Li3AgCr2O6 (C2/m)

The starting structure is that of Li2CoO3 (Pc), with Co replaced by Cr, and the Li on one of its sites replaced by Ag.

Method
VASP relaxed the atoms and the lattice in PBE+U, with PBE PAW potentials (Li_sv, O, Cr_pv, Ag), a 520 eV cutoff, Gaussian smearing of 0.05 eV, U = 3.7 eV on Cr d and 5×3×5 k-points along the computed cell's own vectors. r2SCAN was run once at that geometry, with no U, from the same starting spins. Its potential for Cr has the 3p shell in the core. The spins are collinear and spin–orbit coupling is left out, so no moment has an orbital part. An atom's moment is the part within a sphere round it, so the atoms' moments needn't add up to the cell's. In a test, such moments on V to Ni lay typically 0.2 to 0.4 μB from measured ordered moments. In a test, a search of spin orders like the one below ended with antiparallel spins for three in four known antiferromagnets, and with parallel ones for seven in eight ferromagnets.

Computing times, on virtual CPUs of a shared Intel Xeon server
Method | k-points | Work | Runs | Total CPU time
PBE+U (VASP) | 5×3×5 | 1 cell of 24 atoms, relaxed | 10 | 5.7 h
r2SCAN (VASP) | 5×3×5 | 1 cell of 24 atoms, fixed geometry | 1 | 2.1 h
A total includes any relaxation, mostly from another method's geometry, and further runs for band edges, spin states, other properties or references, whose cells and meshes can differ.

The PBE+U formation energy is against the pure elements, each relaxed by the same method but with no U on Cr. It includes the fitted corrections of Wang et al. (2021) that the Materials Project uses: −0.687 eV for each O and −1.999 eV for each Cr. In a test on known compounds, such values lay typically 0.05 eV per atom from measured enthalpies, and over 0.18 in one case of ten. It doesn't show whether the crystal is stable against other compounds.

Results
Property | Method and value
Net spin moment of the 24-atom cell | PBE+U gives 8.00 μB, r2SCAN gives 8.00 μB
Formation energy | PBE+U gives −1.904 eV/atom
Volume | PBE+U gives 9.91 Å³ per atom

In PBE+U the state given has parallel spins, and a gap at the computed k-points. Its spins started with sizes of 4 μB on Cr. The crystal was first relaxed from a start with parallel spins, and two other patterns of signs were then tried at that geometry. The first state is the one given. The nearest other had antiparallel spins that cancel, and lay within 1 meV per atom of Cr of it, above or below. So small a difference leaves the true order open. The relaxation kept the symmetry of the atoms and their starting spins. Any distortions of under 0.02 Å were then averaged out. The crystal started in the space group Pc and ended in C2/m.

Structure
The crystal is monoclinic, C2/m (No. 12), with a = 5.140 Å, b = 9.051 Å, c = 5.412 Å, β = 109.2°. These and the sites are of the conventional cell, and the computed one has 24 atoms.

Element | Site | Position | Spin moment in PBE+U (μB) | Spin moment in r2SCAN (μB)
Li | 2c | 0, 0, 1/2 | 0.00 | 0.00
Li | 4g | 0, 0.1652, 0 | 0.00 | 0.00
O | 4i | 0.2750, 0, 0.3050 | −0.05 | −0.04
O | 8j | 0.2518, 0.3051, 0.2825 | −0.08 | −0.07
Cr | 4h | 0, 0.3275, 1/2 | 2.24 | 2.20
Ag | 2b | 0, 1/2, 0 | −0.06 | −0.08